Tetragonal MoAgNi2 from first principles

MoAgNi2 was built from MoPtNi2 (I4/mmm) by replacing Pt by Ag.

How was it computed?
Our DFT code relaxed the cell in r2SCAN, with our DFT code's soft PAW datasets, plane waves to 500 eV, Gaussian smearing of 0.1 eV. A copy was also relaxed with the hybrid HSE06 (our DFT code).

Computing times, on virtual CPUs of a shared AMD EPYC server
Method | k-points | One run
r2SCAN (our DFT code) | 13×13×13 | 50 s on 1 CPU
TM (VASP) | 13×13×13 | not given
LAK (VASP) | 13×13×13 | not given
HSE06 (our DFT code) | 11×11×11 | 40 s on 8 CPUs
HISS (our DFT code) | 11×11×11 | 41 s on 8 CPUs
One run is the wall time to compute the 4-atom cell from scratch, at fixed geometry with those k-points, plus any analysis of its bands, orbitals and charges, which differs between methods.

The cell's proportions changed by 39% as it relaxed. To within 0.02 Å, the relaxed crystal has the higher symmetry Fm-3m. A machine-learned potential finds that this structure, once disturbed, distorts and gains at least 7 meV per atom. In a test of crystals so near a higher symmetry, about one in twenty had stopped over 1 meV per atom short of its minimum. The properties listed below are for a state with no moment on Ni. The plasma energy is the unscreened one, from the bands' slopes on the Fermi surface, which was sampled on a fine grid of its own, and not on the k-mesh. It is not the plasmon's energy, which is shifted by transitions between bands. Among metals that have been measured, Drude fits to optical data mostly come within 10% of such values for simple and noble metals. They are up to about 40% lower for transition metals and their compounds, and lower still for strongly correlated ones. The mean over directions is a root mean square. The product ρλ of resistivity and mean free path follows from the Fermi surface alone, which was sampled on a fine grid of its own, and not on the k-mesh. It assumes one mean free path λ for all electrons, and gives neither ρ nor λ by itself. The smaller it is, the less resistivity a thin film's or wire's surfaces add. As a guide to real films it is rough: among metals that have been measured, fits to resistivity against thickness match it for some, and are larger for most, at times tenfold. The mean over directions is a harmonic one. HSE06 tends to make a metal's bands too wide and its moments too large, so a GGA is often nearer to measurement.

Where are the atoms?
The crystal is tetragonal (I4/mmm). Its primitive cell in extended XYZ format, in Å:
4
Lattice="-2.1043 2.1043 2.9778 2.1043 -2.1043 2.9778 2.1043 2.1043 -2.9778" pbc="T T T"
Ni 0 2.104 1.489
Ni 2.104 0 1.489
Mo 0 0 0
Ag 0 0 2.978

What does the calculation predict?
Property | Method and value
Formation energy (eV/atom) | r2SCAN gives 0.331, HSE06 gives 0.451
Volume per atom (Å³) | r2SCAN gives 13.19, HSE06 gives 13.11
Drude plasma energy (mean over directions), in eV | r2SCAN gives 3.43
Resistivity times mean free path, ρλ (mean over directions), in 10⁻¹⁶ Ω m² | r2SCAN gives 11.42

It has no band gap in r2SCAN, and the states at the Fermi level are mainly Ni d and Mo d. It has none in HSE06 or HISS either.

What is known of its stability?
At 0 K, PBEsol in our DFT code finds no imaginary vibration at the zone centre, though the machine-learned potential PET-OMat-S finds it unstable, with imaginary vibration in a supercell of 32 atoms (down to 47i cm⁻¹). In r2SCAN it is unstable against its elements.